Ba7Y3O2 (Cmmm)

Ba7Y3O2 was derived from Ba7In3O2 (Cmmm) by replacing In by Y.

Method
Our DFT code relaxed the cell in PBEsol, with our DFT code's soft PAW datasets, plane waves to 420 eV, Gaussian smearing of 0.1 eV. A copy was also relaxed with the machine-learned potential SevenNet-l3i5 and r2SCAN (our DFT code).

Computing times, on virtual CPUs of a shared Intel Xeon server
Method | k-points | One run
PBEsol (our DFT code) | 6×6×6 | 2.2 min on 1 CPU
SCAN+rVV10 (VASP) | 6×6×6 | not given
r2SCAN (our DFT code) | 6×6×6 | 1.7 min on 2 CPUs
SevenNet-l3i5 | n/a | under 1 s on 1 CPU
One run is the wall time to compute the 12-atom cell from scratch, at fixed geometry with those k-points, plus any analysis of its bands, orbitals and charges, which differs between methods.

The density of states is a broadened average over interpolated bands, and can be 20% or more from the value at the Fermi level itself. A review of the runs doubts the bulk modulus, shear modulus, density of states and volume per atom from r2SCAN (our DFT code), as this method may have relaxed the cell to another structure than the given one.

Structure
{"space_group": "Cmmm (No. 65)", "abc_angstrom": [5.436, 27.975, 5.577], "angles": [90, 90, 90], "sites": [["O", "4i", 0, 0.0999, 0], ["Y", "2c", 0, 0.5, 0.5], ["Y", "4j", 0, 0.2912, 0.5], ["Ba", "2a", 0, 0, 0], ["Ba", "4i", 0, 0.1941, 0], ["Ba", "4i", 0, 0.4009, 0], ["Ba", "4j", 0, 0.1008, 0.5]]}

Stability
At 0 K, PBEsol finds no imaginary vibration at the zone centre, though r2SCAN finds it unstable, with imaginary vibration at the zone centre (down to 41i cm⁻¹).

Properties
Formation energy (eV/atom): PBEsol gives −0.642, SevenNet-l3i5 gives −0.640, r2SCAN gives −0.653
Volume per atom (Å³): PBEsol gives 35.33, SevenNet-l3i5 gives 41.11, r2SCAN gives 39.15
Bulk modulus (GPa): PBEsol gives 23, r2SCAN gives 15
Density of states within 0.4 eV of E_F (states/eV per atom): PBEsol gives 1.49, r2SCAN gives 1.44
Shear modulus (GPa): PBEsol gives 12, r2SCAN gives 7
Debye temperature from elasticity (K): PBEsol gives 158, r2SCAN gives 121

It has no band gap in PBEsol. The hybrid HSE06 in our DFT code has no result, as it relaxes the crystal to another structure.